Crystal record: Cr2GaB (P63/mmc)

Cr2GaB was modelled from Cr2AlC (P63/mmc) by replacing C by B, then replacing Al by Ga.

How was it computed?
We optimised the atoms and lattice with plane-wave r2SCAN in our DFT code, keeping the symmetry. For comparison we relaxed it with the hybrid HSE06 (our DFT code) and PBEsol (our DFT code).

Computing times, on virtual CPUs of a shared AMD EPYC server
Method | k-points | One run
r2SCAN (our DFT code) | 15×15×3 | 34 s on 1 CPU
PBEsol (our DFT code) | 15×15×3 | 20 s on 1 CPU
r2SCAN (our DFT code, second run) | 15×15×3 | 75 s on 1 CPU
HSE06 (our DFT code) | 12×12×3 | 29 s on 6 CPUs
RPA@r2SCAN (VASP) | n/a | not given
One run is the wall time to compute the 8-atom cell from scratch, at fixed geometry with those k-points, plus any analysis of its bands, orbitals and charges, which differs between methods. The RPA's time for a cell covers about twenty starts of its program, on the primitive cell and several k-meshes, which count as one run.

The properties listed below are for a state with no moment on Cr. HSE06 tends to make a metal's bands too wide and its moments too large, so a GGA is often nearer to measurement. The density of states is a broadened average over interpolated bands, and can be 20% or more from the value at the Fermi level itself.

What does the calculation predict?
Property | r2SCAN | HSE06 | PBEsol
Formation energy (eV/atom) | 0.037 | 0.394 | −0.122
Volume per atom (Å³) | 11.24 | 11.09 | 11.10
Bulk modulus (GPa) | n/a | 202 | 192
Density of states at E_F (states/eV per atom) | 0.77 | 0.31 | 0.88
Shear modulus (GPa) | n/a | 122 | 120
Debye temperature from elasticity (K) | n/a | 623 | 616

It has no band gap in r2SCAN, and the states at the Fermi level are mainly Cr d. It has none in HSE06 either.

What is known of its stability?
At 0 K, r2SCAN finds no imaginary vibration at the zone centre. In r2SCAN it is unstable against its elements. The RPA's numerical error is about 5 meV per atom in a crystal with a clear gap and 15 in one without, or at times three times that, so it doesn't resolve smaller differences. Its formation energies count from magnetic elements whose own energies can be 0.1 to 0.2 eV per atom off. In RPA@r2SCAN (VASP), at the r2SCAN geometry, this crystal's formation energy from the elements is −0.124 eV/atom.

Where are the atoms?
{"space_group": "P63/mmc (No. 194)", "abc_angstrom": [2.901, 2.901, 12.339], "angles": [90, 90, 120], "sites": [["B", "2a", 0, 0, 0], ["Ga", "2c", 0.3333, 0.6667, 0.25], ["Cr", "4f", 0.6667, 0.3333, 0.0895]]}